Relaxed structures: SnNb2O6

Films of SnNb2O6 with (001) faces were cut to different thicknesses. Each has the bulk's composition, and bare surfaces. The in-plane lattice was held at the bulk's, and all atoms relaxed.

The (001) surface of SnNb2O6 (C2/c), 5.6 Å film, relaxed in HSE06:
18
Lattice="8.9151 0.0028 0 -1.3335 4.6874 0 0 0 17.6994" pbc="T T F"
O 5.378 3.381 5.994
Sn 8.053 0.21 6.78
O 3.659 1.039 6.845
O 0.44 3.531 7.221
Nb 4.855 2.393 7.402
O 6.372 1.255 7.677
Nb 1.601 4.441 8.101
O 3.356 3.426 8.268
O 6.025 3.788 8.559
O 1.839 0.982 9.14
O 4.509 1.345 9.432
Nb 6.264 0.33 9.598
O 1.493 3.516 10.023
Nb 3.01 2.378 10.298
O 7.425 1.239 10.479
O 4.206 3.732 10.855
Sn -0.188 4.561 10.919
O 2.487 1.39 11.705

The (001) surface of SnNb2O6 (C2/c), 5.6 Å film, relaxed in PBEsol:
18
Lattice="8.8979 -0.0004 0 -1.3325 4.6841 0 0 0 17.6994" pbc="T T F"
O 5.52 3.385 6.055
O 3.709 1.053 6.82
Sn 8.191 0.185 6.914
O 0.409 3.568 7.151
Nb 4.911 2.39 7.443
O 6.405 1.224 7.747
Nb 1.61 4.457 8.059
O 3.372 3.435 8.254
O 6.054 3.745 8.674
O 1.794 1.019 9.026
O 4.476 1.329 9.445
Nb 6.238 0.307 9.64
O 1.443 3.54 9.953
Nb 2.937 2.374 10.257
O 7.439 1.196 10.548
Sn -0.342 4.579 10.785
O 4.14 3.712 10.879
O 2.328 1.379 11.644

The (001) surface of SnNb2O6 (C2/c), 5.6 Å film, relaxed in r2SCAN:
18
Lattice="8.9261 -0.0032 0 -1.3382 4.7043 0 0 0 17.6994" pbc="T T F"
O 5.411 3.409 6.001
Sn 8.094 0.209 6.81
O 3.666 1.041 6.828
O 0.425 3.525 7.214
Nb 4.87 2.398 7.401
O 6.389 1.249 7.678
Nb 1.597 4.454 8.09
O 3.363 3.438 8.266
O 6.05 3.796 8.582
O 1.821 0.986 9.118
O 4.508 1.343 9.434
Nb 6.275 0.327 9.61
O 1.482 3.533 10.021
Nb 3.002 2.383 10.299
O 7.446 1.256 10.485
O 4.205 3.741 10.872
Sn -0.222 4.573 10.89
O 2.46 1.373 11.698

The (001) surface of SnNb2O6 (C2/c), 8.3 Å film, relaxed in HSE06:
27
Lattice="8.9151 0.0028 0 -1.3335 4.6874 0 0 0 20.4823" pbc="T T F"
O 6.068 3.677 6.318
O 1.736 3.263 6.379
O 3.905 1.257 6.727
Sn 8.44 0.735 7.241
Nb 4.937 2.692 7.328
Nb 1.829 4.353 7.675
O 1.324 0.003 8.115
O 3.889 3.998 8.165
O 6.146 1.92 8.454
O 1.772 2.962 9.234
O 7.68 0.052 9.295
O 3.9 1.072 9.599
Nb 5.913 0.514 9.903
Sn -0.87 3.731 10.241
Nb 2.637 2.116 10.58
O 4.056 3.65 10.884
O 1.378 0.792 11.188
O 6.204 1.689 11.249
O 1.699 3.188 12.028
O 3.858 1.456 12.317
O 6.808 4.097 12.367
Nb 5.423 2.843 12.807
Sn 0.373 0.974 13.242
Nb 2.321 4.481 13.154
O 3.954 3.805 13.755
O 6.075 1.964 14.104
O 2.174 0.036 14.165

The (001) surface of SnNb2O6 (C2/c), 8.3 Å film, relaxed in PBEsol:
27
Lattice="8.8979 -0.0004 0 -1.3325 4.6841 0 0 0 20.4823" pbc="T T F"
O 5.824 3.635 6.379
O 1.563 3.202 6.46
O 3.805 1.232 6.735
Sn 8.272 0.686 7.247
Nb 4.817 2.606 7.479
Nb 1.727 4.342 7.73
O 1.248 0.052 8.224
O 6.282 1.764 8.308
O 3.745 3.962 8.274
O 1.638 3.018 9.347
O 6.24 4.529 9.279
O 3.975 1.322 9.459
Nb 5.891 0.535 9.87
Sn -0.848 3.651 10.241
Nb 2.628 2.138 10.612
O 3.843 3.816 11.024
O 6.27 1.804 11.136
O 1.561 0.667 11.204
O 3.982 1.498 12.208
O 1.649 2.978 12.174
O 6.831 4.172 12.258
Nb 5.498 2.883 12.752
Nb 2.452 4.464 13.003
Sn 0.524 1.014 13.235
O 4.035 3.829 13.747
O 6.237 1.999 14.022
O 2.386 0.125 14.103

The (001) surface of SnNb2O6 (C2/c), 8.3 Å film, relaxed in r2SCAN:
27
Lattice="8.9261 -0.0032 0 -1.3382 4.7043 0 0 0 20.4823" pbc="T T F"
O 6.1 3.712 6.338
O 1.745 3.278 6.363
O 3.927 1.269 6.718
Sn 8.454 0.751 7.267
Nb 4.962 2.704 7.343
Nb 1.836 4.377 7.67
O 1.33 0.012 8.137
O 3.896 4.011 8.175
O 6.189 1.916 8.462
O 1.765 2.969 9.218
O 7.704 0.025 9.297
O 3.918 1.079 9.582
Nb 5.93 0.506 9.913
Sn -0.867 3.722 10.241
Nb 2.634 2.111 10.57
O 4.043 3.658 10.9
O 1.379 0.768 11.185
O 6.217 1.693 11.264
O 1.672 3.173 12.021
O 3.857 1.458 12.307
O 6.805 4.112 12.345
Nb 5.416 2.853 12.813
Nb 2.3 4.489 13.139
Sn 0.359 0.991 13.215
O 3.935 3.814 13.765
O 2.14 0.044 14.144
O 6.072 1.966 14.119

The (001) surface of SnNb2O6 (C2/c), 11.1 Å film, relaxed in HSE06:
36
Lattice="8.9151 0.0028 0 -1.3335 4.6874 0 0 0 23.2652" pbc="T T F"
O 6.059 3.579 6.278
O 1.793 3.142 6.396
O 3.912 1.147 6.733
Sn 8.428 0.634 7.182
Nb 4.949 2.59 7.312
Nb 1.855 4.244 7.684
O -0.02 4.548 8.087
O 3.911 3.908 8.156
O 6.168 1.827 8.419
O 6.364 4.664 9.214
O 1.82 2.917 9.265
O 3.932 0.965 9.616
Nb 5.926 0.387 9.87
Sn -0.784 3.668 10.078
Nb 2.645 1.998 10.621
O 4.229 3.48 10.863
O 1.355 0.741 10.999
O 6.176 1.572 11.22
O 1.831 3.239 12.045
O 6.651 4.07 12.266
O 3.777 1.331 12.402
Nb 5.361 2.813 12.645
Sn -0.125 1.141 13.187
Nb 2.081 4.424 13.395
O 4.074 3.846 13.649
O 6.187 1.894 14
O 1.643 0.147 14.051
O 1.839 2.984 14.846
O 4.096 0.903 15.109
O 8.027 0.263 15.178
Nb 6.152 0.567 15.581
Nb 3.058 2.221 15.953
Sn -0.422 4.177 16.084
O 4.094 3.664 16.533
O 6.213 1.669 16.87
O 1.948 1.232 16.987

The (001) surface of SnNb2O6 (C2/c), 11.1 Å film, relaxed in PBEsol:
36
Lattice="8.8979 -0.0004 0 -1.3325 4.6841 0 0 0 23.2652" pbc="T T F"
O 5.922 3.563 6.297
O 1.725 3.073 6.45
O 3.872 1.115 6.723
Sn 8.323 0.627 7.213
Nb 4.889 2.54 7.382
Nb 1.801 4.234 7.712
O -0.064 4.556 8.132
O 3.833 3.87 8.221
O 6.245 1.733 8.342
O 6.313 4.549 9.219
O 1.732 2.956 9.336
O 3.941 1.056 9.547
Nb 5.899 0.374 9.858
Sn -0.773 3.609 10.103
Nb 2.623 2 10.646
O 4.171 3.505 10.917
O 1.362 0.701 11.031
O 6.185 1.636 11.165
O 1.805 3.169 12.101
O 6.627 4.103 12.234
O 3.818 1.299 12.348
Nb 5.366 2.804 12.619
Sn -0.135 1.195 13.162
Nb 2.091 4.431 13.408
O 4.049 3.748 13.718
O 6.258 1.848 13.929
O 1.676 0.255 14.047
O 1.744 3.072 14.923
O 4.156 0.935 15.044
O 8.053 0.248 15.134
Nb 6.188 0.571 15.553
Nb 3.1 2.265 15.883
Sn -0.334 4.178 16.053
O 4.118 3.689 16.543
O 6.264 1.731 16.815
O 2.067 1.242 16.968

The (001) surface of SnNb2O6 (C2/c), 11.1 Å film, relaxed in r2SCAN:
36
Lattice="8.9261 -0.0032 0 -1.3382 4.7043 0 0 0 23.2652" pbc="T T F"
O 6.109 3.618 6.295
O 1.812 3.165 6.371
O 3.941 1.166 6.726
Sn 8.458 0.658 7.206
Nb 4.983 2.613 7.32
Nb 1.869 4.27 7.675
O -0.011 4.577 8.101
O 3.928 3.932 8.157
O 6.201 1.839 8.441
O 1.824 2.91 9.238
O 6.391 4.671 9.219
O 3.946 0.955 9.616
Nb 5.946 0.381 9.882
Sn -0.782 3.674 10.09
Nb 2.645 1.996 10.612
O 4.233 3.478 10.861
O 1.347 0.73 11.019
O 6.193 1.572 11.246
O 1.82 3.25 12.019
O 6.666 4.092 12.246
O 3.78 1.344 12.404
Nb 5.368 2.826 12.653
Sn -0.13 1.151 13.175
Nb 2.067 4.441 13.384
O 4.067 3.867 13.649
O 1.622 0.151 14.046
O 6.189 1.912 14.027
O 1.812 2.983 14.824
O 4.085 0.89 15.108
O 8.024 0.246 15.164
Nb 6.144 0.552 15.591
Nb 3.03 2.209 15.945
Sn -0.445 4.164 16.059
O 4.072 3.656 16.539
O 6.201 1.657 16.894
O 1.904 1.204 16.97
